TiRhCoCu (Pmmm)

The starting structure is a calculated one from the Alexandria database (agm005213835).

How was it computed?
The geometry is from PBEsol (VASP, 500 eV cutoff) under symmetry constraints. Single-point runs followed with MS2 (GPAW). Values from the machine-learned potential MACE-MPA-0 follow a separate relaxation.

Computing times, on virtual CPUs of a shared Intel Xeon server
Method | k-points | One run
PBEsol (VASP) | 10×10×10 | not given
MS2 (GPAW) | 10×10×10 | 11 min on 8 CPUs
mBEEF (VASP) | 10×10×10 | not given
MACE-MPA-0 | n/a | under 1 s on 1 CPU
PBEsol+DMFT (w2dynamics) | 14×12×12 | not given
One run is the wall time to compute the 4-atom cell from scratch, at fixed geometry with those k-points, plus any analysis of its bands, orbitals and charges, which differs between methods. DMFT's k-points and times are for primitive cells, which can have fewer atoms, and one run covers its bands and all the iterations of its loop.

The anisotropy is the energy with the spins across an axis, as a mean over such directions, less that with them along it. Here that axis is the orthorhombic axis of 3.78 Å. It is the spin-orbit part alone, with no dipolar or shape energy, for a perfectly ordered crystal at 0 K, from the magnetic force theorem on a finer k-mesh than the one listed (in the first method, 19×17×17). In tests on 17 metals, PBEsol gave the measured sign for 16, but came within a factor of two for only 10. Bulk TiRhCoCu was computed with parallel spins. At its relaxed geometry under PBEsol, the lower of two antiparallel starts ends about 20 meV per magnetic atom higher, and no other order was tried.

What does the calculation predict?
Formation energy (eV/atom): PBEsol gives −0.390, MACE-MPA-0 gives −0.380
Spin moment per atom (μB): PBEsol gives 0.15, MS2 gives 0.21
Volume per atom (Å³): PBEsol gives 12.35, MACE-MPA-0 gives 12.93
Magnetocrystalline anisotropy (positive for an easy axis), in meV/atom: PBEsol gives 0.035

It has no band gap in PBEsol, and the states at the Fermi level are mainly Co d and Rh d. Dynamical mean-field theory (PBEsol+DMFT in w2dynamics; U = 7.3 eV and J = 0.88 eV on Co d; U = 4.5 eV and J = 0.67 eV on Rh d; U = 3.7 eV and J = 0.57 eV on Ti d) describes the paramagnet at 600 K. Such results depend on U and J. The paramagnet is a Fermi liquid. It has a mass enhancement of 1.6 and no large unscreened d moment.

What is known of its stability?
At 0 K, MACE-MPA-0 finds no imaginary vibration in a supercell of 64 atoms.

Where are the atoms?
The crystal is orthorhombic (Pmmm). Its primitive cell in POSCAR format:
TiRhCoCu
1.0
3.4814 0 0
0 3.7539 0
0 0 3.7804
Ti Co Cu Rh
1 1 1 1
Direct
0 0 0
0.5 0 0.5
0 0.5 0.5
0.5 0.5 0